Relaxed structures: Nb2AlC

In Nb2AlC at 3 GPa, every Nb atom was replaced by Zr or Mo. Each began in the structure of Nb2AlC, and the atoms and the lattice relaxed at 3 GPa within its symmetry.

Zr2AlC (P63/mmc), at 3 GPa, relaxed in PBE:
{"group": "P6_3/mmc", "cell": {"a": 3.297, "c": 14.479}, "sites": [["Al", "2d", "1/3", "2/3", 0.75], ["C", "2a", 0, 0, 0], ["Zr", "4f", "1/3", "2/3", 0.0872]]}

Mo2AlC (P63/mmc), at 3 GPa, relaxed in PBE:
{"group": "P6_3/mmc", "cell": {"a": 3.007, "c": 13.439}, "sites": [["Al", "2d", "1/3", "2/3", 0.75], ["C", "2a", 0, 0, 0], ["Mo", "4f", "1/3", "2/3", 0.0895]]}
